Relaxed structures: Nb2AsP

Biaxial strain was applied to Nb2AsP in the (001) plane. Positive strain is tensile. Indices refer to the conventional cell of the ordered crystal (Pc). On the tetragonal axes of the simpler crystal in which P and As aren't told apart, (001) is of the type {001}. The atoms and the rest of the lattice relaxed, so that the only stress is the imposed one.

Nb2AsP (Pc), -3% biaxial strain in the (001) plane, relaxed in PBEsol (GPAW):
{"group": "Pc", "cell": {"a": 4.639, "b": 9.268, "c": 6.344, "beta": 111.46}, "sites": [["As", "2a", 0.0816, 0.3106, 0.6686], ["As", "2a", 0.5844, 0.4382, 0.1702], ["Nb", "2a", 0.0001, 0.4333, 0.0019], ["Nb", "2a", 0.4924, 0.3066, 0.4947], ["Nb", "2a", 0.5049, 0.1822, 0.9999], ["Nb", "2a", 0.9975, 0.0586, 0.4931], ["P", "2a", 0.086, 0.1855, 0.1669], ["P", "2a", 0.5836, 0.0628, 0.6658]]}

Nb2AsP (Pc), -1.5% biaxial strain in the (001) plane, relaxed in PBEsol (GPAW):
{"group": "Pc", "cell": {"a": 4.711, "b": 9.412, "c": 6.271, "beta": 112.1}, "sites": [["As", "2a", 0.0807, 0.3106, 0.6666], ["As", "2a", 0.5832, 0.4381, 0.1684], ["Nb", "2a", 0.0005, 0.4331, 0.0035], ["Nb", "2a", 0.4932, 0.3064, 0.4966], ["Nb", "2a", 0.5058, 0.1819, 0.0014], ["Nb", "2a", 0.9986, 0.0586, 0.4949], ["P", "2a", 0.0853, 0.1855, 0.1654], ["P", "2a", 0.5832, 0.0627, 0.6643]]}

Nb2AsP (Pc), +1.5% biaxial strain in the (001) plane, relaxed in PBEsol (GPAW):
{"group": "Pc", "cell": {"a": 4.855, "b": 9.698, "c": 6.135, "beta": 113.39}, "sites": [["As", "2a", 0.079, 0.3107, 0.663], ["As", "2a", 0.5805, 0.4377, 0.1646], ["Nb", "2a", 0.0009, 0.4328, 0.0064], ["Nb", "2a", 0.001, 0.0586, 0.498], ["Nb", "2a", 0.4947, 0.3058, 0.4999], ["Nb", "2a", 0.5073, 0.1811, 0.004], ["P", "2a", 0.0841, 0.1854, 0.163], ["P", "2a", 0.583, 0.0624, 0.6621]]}

Nb2AsP (Pc), +3% biaxial strain in the (001) plane, relaxed in PBEsol (GPAW):
{"group": "Pc", "cell": {"a": 4.926, "b": 9.842, "c": 6.089, "beta": 113.92}, "sites": [["As", "2a", 0.078, 0.3106, 0.6616], ["As", "2a", 0.5796, 0.4376, 0.1633], ["Nb", "2a", 0.0013, 0.4327, 0.0075], ["Nb", "2a", 0.002, 0.0584, 0.4992], ["Nb", "2a", 0.4953, 0.3053, 0.5013], ["Nb", "2a", 0.5081, 0.1808, 0.0049], ["P", "2a", 0.0837, 0.1853, 0.162], ["P", "2a", 0.5825, 0.0623, 0.6612]]}

Nb2AsP (Pc), +3% biaxial strain in the (001) plane, other dimensions held, relaxed in PBEsol (GPAW):
{"group": "Pc", "cell": {"a": 4.926, "b": 9.842, "c": 6.231, "beta": 113.41}, "sites": [["As", "2a", 0.0792, 0.3106, 0.6635], ["As", "2a", 0.5812, 0.4376, 0.1654], ["Nb", "2a", 0.0004, 0.0585, 0.4974], ["Nb", "2a", 0.0009, 0.4325, 0.006], ["Nb", "2a", 0.4941, 0.3054, 0.4994], ["Nb", "2a", 0.5073, 0.1807, 0.0036], ["P", "2a", 0.0843, 0.1852, 0.1634], ["P", "2a", 0.583, 0.0623, 0.6623]]}
